Relaxed structures: TlBiS2

Hydrostatic pressure was applied to TlBiS2. The atoms and the lattice relaxed at each pressure.

TlBiS2 (R-3m), at 4 GPa, relaxed in r2SCAN (VASP):
{"group": "R-3m", "cell": {"a": 4.032, "c": 21.604}, "sites": [["Bi", "3a", 0, 0, 0], ["S", "6c", 0, 0, 0.2608], ["Tl", "3b", 0, 0, 0.5]]}

TlBiS2 (R-3m), at 4 GPa, relaxed in PBE (GPAW):
{"group": "R-3m", "cell": {"a": 4.058, "c": 21.52}, "sites": [["Bi", "3a", 0, 0, 0], ["S", "6c", 0, 0, 0.2603], ["Tl", "3b", 0, 0, 0.5]]}
